Relaxed structures: SnGeSi2O8

In SnGeSi2O8, every Ge atom was replaced by Hf or Pb. Each began in the structure of SnGeSi2O8, and the atoms and the lattice relaxed within its symmetry.

SnGeSi2O8 (Cmmm), relaxed in r2SCAN (our DFT code):
{"group": "Cmmm", "cell": {"a": 6.124, "b": 6.283, "c": 5.728}, "sites": [["Ge", "2d", 0, 0, 0.5], ["O", "4i", 0, 0.3243, 0], ["O", "4j", 0, 0.3127, 0.5], ["O", "8o", 0.2104, 0, 0.266], ["Si", "4l", 0, 0.5, 0.257], ["Sn", "2a", 0, 0, 0]]}

SnGeSi2O8 (Cmmm), relaxed in optB88-vdW (VASP):
{"group": "Cmmm", "cell": {"a": 6.178, "b": 6.336, "c": 5.797}, "sites": [["Ge", "2d", 0, 0, 0.5], ["O", "4i", 0, 0.3247, 0], ["O", "4j", 0, 0.3132, 0.5], ["O", "8o", 0.2108, 0, 0.2656], ["Si", "4l", 0, 0.5, 0.2569], ["Sn", "2a", 0, 0, 0]]}

SnGeSi2O8 (Cmmm), relaxed in r2SCAN+rVV10 (our DFT code):
{"group": "Cmmm", "cell": {"a": 6.11, "b": 6.266, "c": 5.724}, "sites": [["Ge", "2d", 0, 0, 0.5], ["O", "4i", 0, 0.3241, 0], ["O", "4j", 0, 0.3122, 0.5], ["O", "8o", 0.2106, 0, 0.266], ["Si", "4l", 0, 0.5, 0.257], ["Sn", "2a", 0, 0, 0]]}

SnHfSi2O8 (Cmmm), relaxed in r2SCAN (our DFT code):
{"group": "Cmmm", "cell": {"a": 6.312, "b": 6.467, "c": 5.879}, "sites": [["Hf", "2d", 0, 0, 0.5], ["O", "4i", 0, 0.3213, 0], ["O", "4j", 0, 0.3226, 0.5], ["O", "8o", 0.2223, 0, 0.2501], ["Si", "4l", 0, 0.5, 0.2496], ["Sn", "2a", 0, 0, 0]]}

SnHfSi2O8 (Cmmm), relaxed in r2SCAN+rVV10 (our DFT code):
{"group": "Cmmm", "cell": {"a": 6.301, "b": 6.451, "c": 5.872}, "sites": [["Hf", "2d", 0, 0, 0.5], ["O", "4i", 0, 0.321, 0], ["O", "4j", 0, 0.3224, 0.5], ["O", "8o", 0.2224, 0, 0.25], ["Si", "4l", 0, 0.5, 0.2496], ["Sn", "2a", 0, 0, 0]]}

SnPbSi2O8 (Cmmm), relaxed in PBEsol (our DFT code):
{"group": "Cmmm", "cell": {"a": 6.349, "b": 6.526, "c": 5.993}, "sites": [["O", "4i", 0, 0.3221, 0], ["O", "4j", 0, 0.3301, 0.5], ["O", "8o", 0.2243, 0, 0.2398], ["Pb", "2d", 0, 0, 0.5], ["Si", "4l", 0, 0.5, 0.2457], ["Sn", "2a", 0, 0, 0]]}

SnPbSi2O8 (Cmmm), relaxed in optB88-vdW (VASP):
{"group": "Cmmm", "cell": {"a": 6.383, "b": 6.57, "c": 6.057}, "sites": [["O", "4i", 0, 0.3219, 0], ["O", "4j", 0, 0.3303, 0.5], ["O", "8o", 0.225, 0, 0.2395], ["Pb", "2d", 0, 0, 0.5], ["Si", "4l", 0, 0.5, 0.2454], ["Sn", "2a", 0, 0, 0]]}

SnPbSi2O8 (Cmmm), relaxed in r2SCAN+rVV10 (our DFT code):
{"group": "Cmmm", "cell": {"a": 6.313, "b": 6.494, "c": 5.973}, "sites": [["O", "4i", 0, 0.3212, 0], ["O", "4j", 0, 0.3292, 0.5], ["O", "8o", 0.2246, 0, 0.2397], ["Pb", "2d", 0, 0, 0.5], ["Si", "4l", 0, 0.5, 0.2455], ["Sn", "2a", 0, 0, 0]]}

SnHfSi2O8 (Cmmm), held on the lattice of SnGeSi2O8, relaxed in r2SCAN (our DFT code):
{"group": "Cmmm", "cell": {"a": 6.124, "b": 6.283, "c": 5.727}, "sites": [["Hf", "2d", 0, 0, 0.5], ["O", "4i", 0, 0.3196, 0], ["O", "4j", 0, 0.3217, 0.5], ["O", "8o", 0.224, 0, 0.2491], ["Si", "4l", 0, 0.5, 0.2493], ["Sn", "2a", 0, 0, 0]]}

SnHfSi2O8 (Cmmm), held on the lattice of SnGeSi2O8, relaxed in PBEsol (our DFT code):
{"group": "Cmmm", "cell": {"a": 6.145, "b": 6.298, "c": 5.746}, "sites": [["Hf", "2d", 0, 0, 0.5], ["O", "4i", 0, 0.3201, 0], ["O", "4j", 0, 0.3215, 0.5], ["O", "8o", 0.2236, 0, 0.2502], ["Si", "4l", 0, 0.5, 0.2497], ["Sn", "2a", 0, 0, 0]]}

SnHfSi2O8 (Cmmm), held on the lattice of SnGeSi2O8, relaxed in r2SCAN+rVV10 (our DFT code):
{"group": "Cmmm", "cell": {"a": 6.11, "b": 6.266, "c": 5.724}, "sites": [["Hf", "2d", 0, 0, 0.5], ["O", "4i", 0, 0.3195, 0], ["O", "4j", 0, 0.3217, 0.5], ["O", "8o", 0.224, 0, 0.2491], ["Si", "4l", 0, 0.5, 0.2493], ["Sn", "2a", 0, 0, 0]]}
